Relaxed structures: NbN

In NbN, every N atom was replaced by C or P. Each began in the structure of NbN, and the atoms and the lattice relaxed within its symmetry.

NbP (P63/mmc), unstable to distortion according to a learned potential, relaxed in PBEsol (VASP):
{"group": "P6_3/mmc", "cell": {"a": 3.401, "c": 6.286}, "sites": [["Nb", "2c", "1/3", "2/3", 0.25], ["P", "2a", 0, 0, 0]]}
